Relaxed structures: Cs2CeI6

Films of Cs2CeI6 with (111) faces were cut to different thicknesses. Each has the bulk's composition, and bare surfaces. Indices refer to the conventional cell of the ordered crystal (Fm-3m). The in-plane lattice was held at the bulk's, and all atoms relaxed.

The (111) surface of Cs2CeI6 (Fm-3m), 6.8 Å film, relaxed in PBEsol:
9
Lattice="8.3035 0 0 -4.1518 7.1911 0 0 0 16.45" pbc="T T F"
I -2.043 3.615 6.483
I 2.043 3.615 6.483
I 0 7.153 6.483
Cs 0 0 6.88
Ce 4.152 2.397 8.225
Cs 0 4.794 9.57
I 2.043 1.179 9.967
I 6.261 1.179 9.967
I 4.152 4.832 9.967

The (111) surface of Cs2CeI6 (Fm-3m), 13.6 Å film, relaxed in PBEsol:
18
Lattice="8.3035 0 0 -4.1518 7.1911 0 0 0 23.2299" pbc="T T F"
I -2.016 3.63 6.5
I 2.016 3.63 6.5
I 0 7.122 6.5
Cs 0 0 6.887
Ce 4.152 2.397 8.17
Cs 0 4.794 9.893
I 2.063 1.191 9.962
I 6.241 1.191 9.962
I 4.152 4.809 9.962
I 0 2.382 13.268
Cs 4.152 2.397 13.337
I -2.089 6 13.268
I 2.089 6 13.268
Ce 0 4.794 15.06
Cs 0 0 16.343
I 4.152 0.069 16.73
I 2.135 3.561 16.73
I 6.168 3.561 16.73

The (111) surface of Cs2CeI6 (Fm-3m), 20.3 Å film, relaxed in PBEsol:
27
Lattice="8.3035 0 0 -4.1518 7.1911 0 0 0 30.0097" pbc="T T F"
I -2.016 3.63 6.5
I 2.016 3.63 6.5
I 0 7.122 6.5
Cs 0 0 6.887
Ce 4.152 2.397 8.169
Cs 0 4.794 9.902
I 2.063 1.191 9.962
I 6.24 1.191 9.962
I 4.152 4.809 9.962
I 0 2.354 13.28
Cs 4.152 2.397 13.32
I -2.113 6.014 13.28
I 2.113 6.014 13.28
Ce 0 4.794 15.005
Cs 0 0 16.69
I 4.152 0.043 16.73
I 2.113 3.574 16.73
I 6.191 3.574 16.73
I 2.089 1.206 20.048
I 6.215 1.206 20.048
I 4.152 4.779 20.048
Cs 0 4.794 20.108
Ce 0 0 21.841
Cs 4.152 2.397 23.123
I 0 2.466 23.51
I -2.016 5.958 23.51
I 2.016 5.958 23.51
